Relaxed structures: Cr2O3

In Cr2O3, one Cr atom in 16 was replaced by Mn, Zn or Sn. All runs used one cell of 40 atoms, in which the atoms and the lattice relaxed.

Cr2O3 (R-3c), spin-polarized, relaxed in r2SCAN (VASP):
{"group": "R-3c", "cell": {"a": 4.955, "c": 13.662}, "sites": [["Cr", "12c", 0, 0, 0.153], ["O", "18e", 0, 0.3072, 0.75]]}

Mn substituting for Cr in Cr2O3 (R-3c), 1 in 16, spin-polarized, relaxed in r2SCAN (VASP):
{"group": "R3", "cell": {"a": 9.919, "c": 13.671}, "sites": [["Cr", "3a", 0, 0, 0.3466], ["Cr", "3a", 0, 0, 0.6531], ["Cr", "3a", 0, 0, 0.8472], ["Cr", "9b", 0.0001, 0.5, 0.153], ["Cr", "9b", 0.0004, 0.5003, 0.347], ["Cr", "9b", 0.1668, 0.3341, 0.9862], ["Cr", "9b", 0.167, 0.334, 0.1806], ["Mn", "3a", 0, 0, 0.1498], ["O", "9b", 0, 0.6535, 0.25], ["O", "9b", 0.0002, 0.3465, 0.7502], ["O", "9b", 0.0006, 0.1546, 0.2509], ["O", "9b", 0.0133, 0.1796, 0.5834], ["O", "9b", 0.0137, 0.8319, 0.0829], ["O", "9b", 0.1535, 0.1533, 0.7501], ["O", "9b", 0.1665, 0.4868, 0.5835], ["O", "9b", 0.1669, 0.6797, 0.0834]]}

Mn substituting for Cr in Cr2O3 (R-3c), 1 in 16, spin-polarized, relaxed in PBEsol (Quantum ESPRESSO) (doubtful: the run may have ended in a false, metastable or unconverged electronic or spin state):
{"group": "R3", "cell": {"a": 9.68, "c": 13.731}, "sites": [["Cr", "3a", 0, 0, 0.3435], ["Cr", "3a", 0, 0, 0.6563], ["Cr", "3a", 0, 0, 0.8435], ["Cr", "9b", 0, 0.4996, 0.8438], ["Cr", "9b", 0.0001, 0.5002, 0.1564], ["Cr", "9b", 0.0004, 0.5003, 0.6562], ["Cr", "9b", 0.167, 0.8322, 0.6776], ["Mn", "3a", 0, 0, 0.1567], ["O", "9b", 0.0002, 0.8422, 0.75], ["O", "9b", 0.0089, 0.6755, 0.5834], ["O", "9b", 0.0091, 0.3337, 0.0832], ["O", "9b", 0.0092, 0.1759, 0.5835], ["O", "9b", 0.0099, 0.8363, 0.084], ["O", "9b", 0.1568, 0.0011, 0.2488], ["O", "9b", 0.1666, 0.6758, 0.0832], ["O", "9b", 0.1668, 0.4912, 0.5832]]}

Zn substituting for Cr in Cr2O3 (R-3c), 1 in 16, spin-polarized, relaxed in r2SCAN (VASP):
{"group": "R3", "cell": {"a": 9.926, "c": 13.628}, "sites": [["Cr", "3a", 0, 0, 0.3421], ["Cr", "3a", 0, 0, 0.6529], ["Cr", "3a", 0, 0, 0.848], ["Cr", "9b", 0.0007, 0.5007, 0.8478], ["Cr", "9b", 0.001, 0.5002, 0.1529], ["Cr", "9b", 0.0013, 0.5016, 0.3476], ["Cr", "9b", 0.1669, 0.3355, 0.9865], ["O", "9b", 0.001, 0.654, 0.2498], ["O", "9b", 0.002, 0.3472, 0.751], ["O", "9b", 0.0062, 0.1606, 0.2534], ["O", "9b", 0.0125, 0.1795, 0.5834], ["O", "9b", 0.0135, 0.8244, 0.0827], ["O", "9b", 0.1534, 0.1526, 0.7503], ["O", "9b", 0.1671, 0.4865, 0.5843], ["O", "9b", 0.1701, 0.6803, 0.0836], ["Zn", "3a", 0, 0, 0.1373]]}

Zn substituting for Cr in Cr2O3 (R-3c), 1 in 16, spin-polarized, relaxed in PBEsol (Quantum ESPRESSO):
{"group": "R3", "cell": {"a": 9.744, "c": 13.675}, "sites": [["Cr", "3a", 0, 0, 0.3391], ["Cr", "3a", 0, 0, 0.6573], ["Cr", "3a", 0, 0, 0.8462], ["Cr", "9b", 0.0014, 0.5005, 0.1564], ["Cr", "9b", 0.0024, 0.5019, 0.3451], ["Cr", "9b", 0.1673, 0.8312, 0.1781], ["Cr", "9b", 0.1675, 0.3383, 0.9888], ["O", "9b", 0.0002, 0.3429, 0.7508], ["O", "9b", 0.0007, 0.6574, 0.2503], ["O", "9b", 0.0077, 0.1645, 0.2522], ["O", "9b", 0.0093, 0.175, 0.5841], ["O", "9b", 0.0125, 0.8233, 0.0816], ["O", "9b", 0.1572, 0.1559, 0.7514], ["O", "9b", 0.1658, 0.489, 0.5845], ["O", "9b", 0.1704, 0.6758, 0.0833], ["Zn", "3a", 0, 0, 0.138]]}

Sn substituting for Cr in Cr2O3 (R-3c), 1 in 16, spin-polarized, relaxed in r2SCAN (VASP):
{"group": "R3", "cell": {"a": 10.002, "c": 13.744}, "sites": [["Cr", "3a", 0, 0, 0.3511], ["Cr", "3a", 0, 0, 0.6544], ["Cr", "3a", 0, 0, 0.8476], ["Cr", "9b", 0.0044, 0.5013, 0.3458], ["Cr", "9b", 0.1669, 0.3344, 0.4865], ["Cr", "9b", 0.1674, 0.336, 0.9857], ["Cr", "9b", 0.1706, 0.8283, 0.1813], ["O", "9b", 0.0042, 0.1569, 0.2507], ["O", "9b", 0.0137, 0.8259, 0.0824], ["O", "9b", 0.0139, 0.6804, 0.5834], ["O", "9b", 0.0144, 0.3342, 0.0832], ["O", "9b", 0.0151, 0.1781, 0.5831], ["O", "9b", 0.153, 0.152, 0.7506], ["O", "9b", 0.1659, 0.4864, 0.5843], ["O", "9b", 0.1664, 0.6784, 0.0834], ["Sn", "3a", 0, 0, 0.1459]]}

Sn substituting for Cr in Cr2O3 (R-3c), 1 in 16, spin-polarized, relaxed in PBEsol (Quantum ESPRESSO):
{"group": "R3", "cell": {"a": 9.821, "c": 13.779}, "sites": [["Cr", "3a", 0, 0, 0.3472], ["Cr", "3a", 0, 0, 0.6589], ["Cr", "3a", 0, 0, 0.8466], ["Cr", "9b", 0.0067, 0.5018, 0.3435], ["Cr", "9b", 0.1662, 0.3335, 0.4899], ["Cr", "9b", 0.1686, 0.3397, 0.9874], ["Cr", "9b", 0.1714, 0.8258, 0.1784], ["O", "9b", 0.0015, 0.6564, 0.2506], ["O", "9b", 0.0077, 0.1616, 0.2494], ["O", "9b", 0.0108, 0.1731, 0.5838], ["O", "9b", 0.0119, 0.3352, 0.0831], ["O", "9b", 0.012, 0.8208, 0.0812], ["O", "9b", 0.1562, 0.1552, 0.7521], ["O", "9b", 0.165, 0.4884, 0.5852], ["O", "9b", 0.1678, 0.6738, 0.0833], ["Sn", "3a", 0, 0, 0.1439]]}
